Relaxed structures: Na2YBiSe4

In Na2YBiSe4, a fraction x of the Se atoms was replaced by Te. Every composition used one cell of 8 atoms with 4 of these sites, and the atoms and the lattice relaxed.

Na2YBiSe4 (P2/m), relaxed in r2SCAN+D3(BJ)-ATM (our DFT code):
{"group": "P2/m", "cell": {"a": 7.215, "b": 4.144, "c": 7.303, "beta": 109.11}, "sites": [["Bi", "1f", 0, 0.5, 0.5], ["Na", "1a", 0, 0, 0], ["Na", "1e", 0.5, 0.5, 0], ["Se", "2m", 0.2528, 0, 0.7396], ["Se", "2n", 0.2604, 0.5, 0.2655], ["Y", "1g", 0.5, 0, 0.5]]}

Na2YBiSe4 (P2/m), relaxed in LDA (CP2K):
{"group": "P2/m", "cell": {"a": 7.126, "b": 4.092, "c": 7.213, "beta": 109.11}, "sites": [["Bi", "1f", 0, 0.5, 0.5], ["Na", "1a", 0, 0, 0], ["Na", "1e", 0.5, 0.5, 0], ["Se", "2m", 0.2547, 0, 0.7405], ["Se", "2n", 0.2619, 0.5, 0.2655], ["Y", "1g", 0.5, 0, 0.5]]}

Na2YBiTeSe3 (Pm), relaxed in PBEsol (our DFT code):
{"group": "Pm", "cell": {"a": 7.311, "b": 4.191, "c": 7.482, "beta": 108.65}, "sites": [["Bi", "1b", 0.0047, 0.5, 0.5034], ["Na", "1a", 0.0123, 0, 0.9945], ["Na", "1b", 0.4777, 0.5, 0.9822], ["Se", "1a", 0.2515, 0, 0.7395], ["Se", "1b", 0.2698, 0.5, 0.2848], ["Se", "1b", 0.7386, 0.5, 0.7303], ["Te", "1a", 0.7467, 0, 0.2501], ["Y", "1a", 0.4986, 0, 0.5151]]}

Na2YBiTeSe3 (Pm), relaxed in r2SCAN (our DFT code):
{"group": "Pm", "cell": {"a": 7.38, "b": 4.233, "c": 7.535, "beta": 108.74}, "sites": [["Bi", "1b", 0.0049, 0.5, 0.5034], ["Na", "1a", 0.0116, 0, 0.9932], ["Na", "1b", 0.4782, 0.5, 0.9827], ["Se", "1a", 0.2523, 0, 0.7406], ["Se", "1b", 0.2682, 0.5, 0.2841], ["Se", "1b", 0.7383, 0.5, 0.7303], ["Te", "1a", 0.7484, 0, 0.2509], ["Y", "1a", 0.4981, 0, 0.5149]]}

Na2YBiTeSe3 (Pm), relaxed in r2SCAN+D3(BJ)-ATM (our DFT code):
{"group": "Pm", "cell": {"a": 7.343, "b": 4.212, "c": 7.461, "beta": 108.83}, "sites": [["Bi", "1b", 0.0044, 0.5, 0.5036], ["Na", "1a", 0.0131, 0, 0.994], ["Na", "1b", 0.477, 0.5, 0.9834], ["Se", "1a", 0.2528, 0, 0.7422], ["Se", "1b", 0.2674, 0.5, 0.2814], ["Se", "1b", 0.7395, 0.5, 0.7328], ["Te", "1a", 0.7475, 0, 0.2481], ["Y", "1a", 0.4984, 0, 0.5145]]}

Na2YBiTe2Se2 (P2/m), relaxed in PBEsol (our DFT code):
{"group": "P2/m", "cell": {"a": 7.437, "b": 4.254, "c": 7.683, "beta": 108.34}, "sites": [["Bi", "1f", 0, 0.5, 0.5], ["Na", "1a", 0, 0, 0], ["Na", "1e", 0.5, 0.5, 0], ["Se", "2n", 0.2687, 0.5, 0.2876], ["Te", "2m", 0.2512, 0, 0.7498], ["Y", "1g", 0.5, 0, 0.5]]}

Na2YBiTe2Se2 (P2/m), relaxed in r2SCAN (our DFT code):
{"group": "P2/m", "cell": {"a": 7.513, "b": 4.3, "c": 7.739, "beta": 108.45}, "sites": [["Bi", "1f", 0, 0.5, 0.5], ["Na", "1a", 0, 0, 0], ["Na", "1e", 0.5, 0.5, 0], ["Se", "2n", 0.2681, 0.5, 0.2874], ["Te", "2m", 0.2506, 0, 0.75], ["Y", "1g", 0.5, 0, 0.5]]}

Na2YBiTe2Se2 (P2/m), relaxed in r2SCAN+D3(BJ)-ATM (our DFT code):
{"group": "P2/m", "cell": {"a": 7.474, "b": 4.278, "c": 7.663, "beta": 108.54}, "sites": [["Bi", "1f", 0, 0.5, 0.5], ["Na", "1a", 0, 0, 0], ["Na", "1e", 0.5, 0.5, 0], ["Se", "2n", 0.267, 0.5, 0.2844], ["Te", "2m", 0.2514, 0, 0.752], ["Y", "1g", 0.5, 0, 0.5]]}

Na2YBiTe2Se2 (P2/m), relaxed in LDA (CP2K):
{"group": "P2/m", "cell": {"a": 7.372, "b": 4.222, "c": 7.556, "beta": 108.48}, "sites": [["Bi", "1f", 0, 0.5, 0.5], ["Na", "1a", 0, 0, 0], ["Na", "1e", 0.5, 0.5, 0], ["Se", "2n", 0.2689, 0.5, 0.2841], ["Te", "2m", 0.2533, 0, 0.7531], ["Y", "1g", 0.5, 0, 0.5]]}

Na2YBiTe3Se (Pm), relaxed in PBEsol (our DFT code):
{"group": "Pm", "cell": {"a": 7.56, "b": 4.315, "c": 7.768, "beta": 108.7}, "sites": [["Bi", "1b", 0.0035, 0.5, 0.4994], ["Na", "1a", 0.9801, 0, 0.9858], ["Na", "1b", 0.5172, 0.5, 0.989], ["Se", "1b", 0.7311, 0.5, 0.7202], ["Te", "1a", 0.2497, 0, 0.751], ["Te", "1a", 0.746, 0, 0.2629], ["Te", "1b", 0.2605, 0.5, 0.2708], ["Y", "1a", 0.5117, 0, 0.5209]]}

Na2YBiTe3Se (Pm), relaxed in r2SCAN+D3(BJ)-ATM (our DFT code):
{"group": "Pm", "cell": {"a": 7.606, "b": 4.342, "c": 7.758, "beta": 108.9}, "sites": [["Bi", "1b", 0.0047, 0.5, 0.4994], ["Na", "1a", 0.979, 0, 0.9841], ["Na", "1b", 0.5172, 0.5, 0.9898], ["Se", "1b", 0.7314, 0.5, 0.724], ["Te", "1a", 0.2507, 0, 0.7529], ["Te", "1a", 0.7468, 0, 0.2608], ["Te", "1b", 0.2579, 0.5, 0.2685], ["Y", "1a", 0.5124, 0, 0.5205]]}

Na2YBiTe4 (P2/m), relaxed in HSE06 (our DFT code):
{"group": "P2/m", "cell": {"a": 7.724, "b": 4.438, "c": 7.966, "beta": 108.74}, "sites": [["Bi", "1f", 0, 0.5, 0.5], ["Na", "1a", 0, 0, 0], ["Na", "1e", 0.5, 0.5, 0], ["Te", "2m", 0.2483, 0, 0.7342], ["Te", "2n", 0.2589, 0.5, 0.2684], ["Y", "1g", 0.5, 0, 0.5]]}

Na2YBiTe4 (P2/m), relaxed in r2SCAN+D3(BJ)-ATM (our DFT code):
{"group": "P2/m", "cell": {"a": 7.708, "b": 4.429, "c": 7.87, "beta": 108.94}, "sites": [["Bi", "1f", 0, 0.5, 0.5], ["Na", "1a", 0, 0, 0], ["Na", "1e", 0.5, 0.5, 0], ["Te", "2m", 0.2503, 0, 0.7391], ["Te", "2n", 0.2579, 0.5, 0.2641], ["Y", "1g", 0.5, 0, 0.5]]}

Na2YBiTe4 (P2/m), relaxed in LDA (CP2K):
{"group": "P2/m", "cell": {"a": 7.601, "b": 4.367, "c": 7.754, "beta": 108.96}, "sites": [["Bi", "1f", 0, 0.5, 0.5], ["Na", "1a", 0, 0, 0], ["Na", "1e", 0.5, 0.5, 0], ["Te", "2m", 0.2524, 0, 0.7406], ["Te", "2n", 0.2593, 0.5, 0.2636], ["Y", "1g", 0.5, 0, 0.5]]}
